Relaxed structures: In5AlAs6

One point defect at a time was put into In5AlAs6: As vacancy (site 3 of 4); As vacancy (site 4 of 4). The perfect cell has 48 atoms. Its lattice was held, and the atoms relaxed.

In5AlAs6 (R3), relaxed in r2SCAN:
{"group": "R3", "cell": {"a": 7.37, "c": 20.99}, "sites": [["Al", "3a", 0, 0, 0.3333], ["As", "3a", 0, 0, 0.2144], ["As", "3a", 0, 0, 0.5441], ["As", "3a", 0, 0, 0.8718], ["As", "9b", 0.0188, 0.6703, 0.04], ["In", "3a", 0, 0, 0.6694], ["In", "3a", 0, 0, 0.9975], ["In", "9b", 0.0005, 0.6616, 0.8329]]}

A neutral As vacancy (site 3 of 4) in In5AlAs6 (R3), 48-atom cell, relaxed in r2SCAN:
{"group": "R3", "cell": {"a": 14.74, "c": 20.99}, "sites": [["Al", "3a", 0, 0, 0.6728], ["Al", "9b", 0.1652, 0.8313, 0.0016], ["As", "3a", 0, 0, 0.1298], ["As", "3a", 0, 0, 0.7912], ["As", "9b", 0.0012, 0.5, 0.4557], ["As", "9b", 0.009, 0.6749, 0.9593], ["As", "9b", 0.0097, 0.1757, 0.962], ["As", "9b", 0.0105, 0.5033, 0.1293], ["As", "9b", 0.1558, 0.0024, 0.6267], ["As", "9b", 0.1604, 0.4879, 0.9602], ["As", "9b", 0.1721, 0.3453, 0.1202], ["In", "3a", 0, 0, 0.003], ["In", "3a", 0, 0, 0.3098], ["In", "9b", 0.0002, 0.6683, 0.1659], ["In", "9b", 0.0023, 0.5006, 0.33], ["In", "9b", 0.0041, 0.1757, 0.1656], ["In", "9b", 0.1358, 0.0023, 0.4983], ["In", "9b", 0.1647, 0.497, 0.5024], ["In", "9b", 0.1658, 0.829, 0.3369]]}

A neutral As vacancy (site 3 of 4) in In5AlAs6 (R3), 48-atom cell, relaxed in PBEsol:
{"group": "R3", "cell": {"a": 14.693, "c": 20.925}, "sites": [["Al", "3a", 0, 0, 0.6729], ["Al", "9b", 0.1653, 0.8313, 0.0019], ["As", "3a", 0, 0, 0.1294], ["As", "3a", 0, 0, 0.7916], ["As", "9b", 0.0011, 0.4999, 0.4555], ["As", "9b", 0.0088, 0.6747, 0.9589], ["As", "9b", 0.0093, 0.1754, 0.9619], ["As", "9b", 0.0112, 0.5033, 0.1292], ["As", "9b", 0.1557, 0.0023, 0.626], ["As", "9b", 0.1604, 0.4884, 0.9606], ["As", "9b", 0.1719, 0.3459, 0.1207], ["In", "3a", 0, 0, 0.0028], ["In", "3a", 0, 0, 0.3137], ["In", "9b", 0.0003, 0.6682, 0.1656], ["In", "9b", 0.0025, 0.5009, 0.3296], ["In", "9b", 0.0041, 0.1753, 0.166], ["In", "9b", 0.134, 0.0022, 0.4975], ["In", "9b", 0.1643, 0.4967, 0.5024], ["In", "9b", 0.166, 0.8287, 0.3368]]}

A neutral As vacancy (site 4 of 4) in In5AlAs6 (R3), 48-atom cell, relaxed in r2SCAN:
{"group": "R3", "cell": {"a": 14.74, "c": 20.99}, "sites": [["Al", "3a", 0, 0, 0.6325], ["Al", "9b", 0.0021, 0.5002, 0.667], ["As", "3a", 0, 0, 0.135], ["As", "3a", 0, 0, 0.4573], ["As", "9b", 0, 0.163, 0.6245], ["As", "9b", 0.0023, 0.501, 0.7857], ["As", "9b", 0.008, 0.1706, 0.9619], ["As", "9b", 0.011, 0.6756, 0.9593], ["As", "9b", 0.0129, 0.5039, 0.4579], ["As", "9b", 0.1631, 0.4894, 0.9621], ["As", "9b", 0.1729, 0.3474, 0.4623], ["In", "3a", 0, 0, 0.0102], ["In", "3a", 0, 0, 0.3309], ["In", "9b", 0.0019, 0.1723, 0.497], ["In", "9b", 0.0023, 0.1354, 0.8355], ["In", "9b", 0.0031, 0.6678, 0.8326], ["In", "9b", 0.1619, 0.4908, 0.8357], ["In", "9b", 0.1645, 0.8305, 0.3368], ["In", "9b", 0.165, 0.829, 0.6659]]}

A neutral As vacancy (site 4 of 4) in In5AlAs6 (R3), 48-atom cell, relaxed in PBEsol:
{"group": "R3", "cell": {"a": 14.693, "c": 20.925}, "sites": [["Al", "3a", 0, 0, 0.6305], ["Al", "9b", 0.0025, 0.5004, 0.6668], ["As", "3a", 0, 0, 0.1357], ["As", "3a", 0, 0, 0.4581], ["As", "9b", 0.0003, 0.1643, 0.6244], ["As", "9b", 0.0027, 0.5013, 0.7858], ["As", "9b", 0.0076, 0.1697, 0.9615], ["As", "9b", 0.0108, 0.6753, 0.9589], ["As", "9b", 0.0138, 0.5038, 0.458], ["As", "9b", 0.163, 0.4897, 0.9624], ["As", "9b", 0.1732, 0.3486, 0.4624], ["In", "3a", 0, 0, 0.0109], ["In", "3a", 0, 0, 0.3314], ["In", "9b", 0.002, 0.1731, 0.4972], ["In", "9b", 0.0022, 0.133, 0.8352], ["In", "9b", 0.0031, 0.668, 0.8322], ["In", "9b", 0.1618, 0.4904, 0.8361], ["In", "9b", 0.1644, 0.8302, 0.3371], ["In", "9b", 0.1651, 0.8285, 0.6659]]}
